Computed properties of La6Zn4AlSi (I4/mmm)

La6Zn4AlSi was modelled from La3Zn2Ga (P4/mmm) by replacing 50% of the Ga by Al in an ordered pattern, then replacing Ga by Si.

Structure relaxed by r2SCAN in our DFT code. Also run on that structure: the hybrid HSE06 (our DFT code). Relaxed separately: PBEsol (our DFT code) and the machine-learned potential SevenNet-l3i5.

Computing times, on virtual CPUs of a shared AMD EPYC server
Method | k-points | One run
r2SCAN (our DFT code) | 6×6×6 | 1.8 min on 1 CPU
r2SCAN (VASP) | 6×6×6 | not given
PBEsol (our DFT code) | 6×6×6 | 66 s on 1 CPU
r2SCAN+SOC (our DFT code) | 6×6×6 | 79 s on 4 CPUs
OFR2 (VASP) | 6×6×6 | not given
HSE06 (our DFT code) | 6×6×6 | 1.7 min on 12 CPUs
HISS (our DFT code) | 6×6×6 | 92 s on 12 CPUs
SevenNet-l3i5 | n/a | under 1 s on 1 CPU
One run is the wall time to compute the 12-atom cell from scratch, at fixed geometry with those k-points, plus any analysis of its bands, orbitals and charges, which differs between methods.

HSE06 tends to make a metal's bands too wide and its moments too large, so a GGA is often nearer to measurement. The density of states is a broadened average over interpolated bands, and can be 20% or more from the value at the Fermi level itself.

The crystal is tetragonal (I4/mmm). Its primitive cell in extended XYZ format, in Å:
12
Lattice="-3.7079 0 -3.7079 3.7079 0 -3.7079 0 -11.5634 3.7079" pbc="T T T"
Zn 1.854 -1.876 -1.854
Zn -1.854 -1.815 -1.854
Zn 1.854 -9.687 -1.854
Zn -1.854 -9.748 -1.854
Al 1.854 -5.782 -1.854
Si -1.854 -5.782 -1.854
La 0 0 0
La 0 0 -3.708
La 0 -3.856 0
La 0 -3.856 -3.708
La 0 -7.708 0
La 0 -7.708 -3.708

Property | Method and value
Formation energy (eV/atom) | r2SCAN gives −0.370, PBEsol gives −0.327, SevenNet-l3i5 gives −0.377
Volume per atom (Å³) | r2SCAN gives 26.50, PBEsol gives 25.09, SevenNet-l3i5 gives 26.51
Bulk modulus (GPa) | SevenNet-l3i5 gives 50
Density of states within 0.4 eV of E_F (states/eV per atom) | r2SCAN gives 0.80, HSE06 gives 0.69, PBEsol gives 0.83

It has no band gap in r2SCAN. It has none in HSE06 or HISS either.

At 0 K, SevenNet-l3i5 finds no imaginary vibration in a supercell of 48 atoms.